Gd3YFe4O12 (Pm)

The starting structure is Materials Project mp-1225082.

Method
VASP relaxed the atoms and the lattice in PBE+U, with PBE PAW potentials (O, Fe_pv, Y_sv, Gd), a 520 eV cutoff, Gaussian smearing of 0.05 eV, U = 5.3 eV on Fe d, U = 6 eV on Gd f and 4×3×4 k-points along the computed cell's own vectors. The spins are collinear and spin–orbit coupling is left out, so no moment has an orbital part. An atom's moment is the part within a sphere round it, so the atoms' moments needn't add up to the cell's. In a test, such moments on V to Ni lay typically 0.2 to 0.4 μB from measured ordered moments. In a test, a search of spin orders like the one below ended with antiparallel spins for three in four known antiferromagnets, and with parallel ones for seven in eight ferromagnets.

Computing times, on virtual CPUs of a shared server
Method | k-points | Work | Runs | Total CPU time
PBE+U (VASP) | 4×3×4 | 1 cell of 20 atoms, relaxed | 6 | 19 h
A total includes any relaxation, mostly from another method's geometry, and further runs for band edges, spin states, other properties or references, whose cells and meshes can differ.

The PBE+U formation energy is against the pure elements, each relaxed by the same method but with no U on Fe. It includes the fitted corrections of Wang et al. (2021) that the Materials Project uses: −0.687 eV for each O and −2.256 eV for each Fe. In a test on known compounds, such values lay typically 0.05 eV per atom from measured enthalpies, and over 0.18 in one case of ten. It doesn't show whether the crystal is stable against other compounds.

Structure
The crystal is monoclinic (Pm). Its 20-atom cell in POSCAR format:
Gd3YFe4O12
1.0
5.3753 0 -0.0011
0 7.7445 0
-0.0025 0 5.6582
O Fe Y Gd
12 4 1 3
Direct
0.1986 0.1935 0.7997
0.3057 0.8085 0.3045
0.8047 0.6961 0.1977
0.6972 0.3048 0.6992
0.8047 0.3039 0.1977
0.6972 0.6952 0.6992
0.1986 0.8065 0.7997
0.3057 0.1915 0.3045
0.6054 0 0.9579
0.8854 0 0.4638
0.3947 0.5 0.0368
0.1047 0.5 0.5347
0.5004 0.751 0.0004
0.9995 0.2486 0.5003
0.5004 0.249 0.0004
0.9995 0.7514 0.5003
0.4814 0 0.5667
0.0169 0 0.0648
0.5174 0.5 0.4367
0.982 0.5 0.935

Spin moments in μB, in the same order of atoms:
PBE+U: −0.02 −0.01 0.00 0.01 −0.02 −0.01 0.00 0.01 −0.01 −0.01 0.00 0.00 4.22 4.22 −4.22 −4.22 0.00 6.84 −6.84 6.84

Results
Property | Method and value
Net spin moment of the 20-atom cell | PBE+U gives 7.00 μB
Formation energy | PBE+U gives −2.846 eV/atom
Volume | PBE+U gives 11.78 Å³ per atom

In PBE+U the state given has antiparallel spins that don't cancel, and a gap at the computed k-points. Its spins started with sizes of 5 μB on Fe and 7 μB on Gd. The crystal was first relaxed from a start with parallel spins, and two other patterns of signs were then tried at that geometry. The lower lay 101 meV per atom of Fe or Gd below the first state, so it was relaxed in its turn and is the one given. The first had parallel spins, with a net moment of 41.00 μB for this cell. An order that wasn't tried may lie lower. The relaxation kept the symmetry of the atoms and their starting spins. Any distortions of under 0.02 Å were then averaged out.